Crystal record: Sc3Rh3FeCo2Cd3 (Imm2)

This crystal was modelled from ScRhNiZn (F-43m) by replacing Zn by Cd, then replacing Ni by Fe, then replacing 66.7% of the Fe by Co in an ordered pattern.

Method
The DFT code relaxed the cell in PBEsol, with the DFT code's soft PAW datasets, plane waves to 420 eV, Gaussian smearing of 0.1 eV. A copy was also relaxed with the machine-learned potential PET-OMat-S and r2SCAN.

Computing times, on virtual CPUs of a shared AMD EPYC server
Method | k-points | One run
PBEsol | 7×7×7 | 2.7 min on 2 CPUs
r2SCAN | 7×7×7 | 3.5 min on 4 CPUs
PET-OMat-S | n/a | 1 s on 1 CPU
PBEsol+DMFT (w2dynamics) | 8×8×8 | not given
One run is the wall time to compute the 12-atom cell from scratch, at fixed geometry with those k-points, plus any analysis of its bands, orbitals and charges, which differs between methods. DMFT's k-points and times are for primitive cells, which can have fewer atoms, and one run covers its bands and all the iterations of its loop.

The density of states is a broadened average over interpolated bands, and can be 20% or more from the value at the Fermi level itself. Bulk Sc3Rh3FeCo2Cd3 was computed with parallel spins. At its relaxed geometry under PBEsol, the lower of two antiparallel starts ends about 35 meV per magnetic atom higher, and no other order was tried. A review of the runs doubts the density of states from r2SCAN, as this method may have relaxed the cell to another structure than the given one.

Structure
The crystal is orthorhombic, Imm2 (No. 44), with a = 4.416 Å, b = 13.274 Å, c = 6.297 Å. Its sites are Sc 4d (0, 0.1731, 0.992), 2b (0, 1/2, 0.017); Co 4d (0, 0.3335, 0.251); Fe 2a (0, 0, 0.247); Cd 4d (0, 0.1679, 0.502), 2b (0, 1/2, 0.497); Rh 4d (0, 0.3377, 0.749), 2a (0, 0, 0.753).

Properties
Property | Method and value
Formation energy (eV/atom) | PBEsol gives −0.255, PET-OMat-S gives −0.246
Spin moment per atom (μB) | PBEsol gives 0.23, r2SCAN gives 0.36
Volume per atom (Å³) | PBEsol gives 15.38, PET-OMat-S gives 16.25
Bulk modulus (GPa) | PET-OMat-S gives 121
Density of states within 0.4 eV of E_F (states/eV per atom) | PBEsol gives 0.90, r2SCAN gives 0.57

It has no band gap in PBEsol. Dynamical mean-field theory (PBEsol+DMFT in w2dynamics; U = 7.3 eV and J = 0.88 eV on Co d; U = 6.6 eV and J = 0.82 eV on Fe d; U = 4.5 eV and J = 0.67 eV on Rh d) describes the paramagnet at 600 K. Such results depend on U and J. The paramagnet is a metal whose carriers scatter strongly off the large moments of Fe, so no mass enhancement is given. It has unscreened d moments of up to 2.3 μB.

Stability
At 0 K, PBEsol finds a vibration that is very soft or unstable. Its PBEsol energy of mixing from ScRhFeCd and ScRhCoCd in the F-43m structure is −9 meV/atom.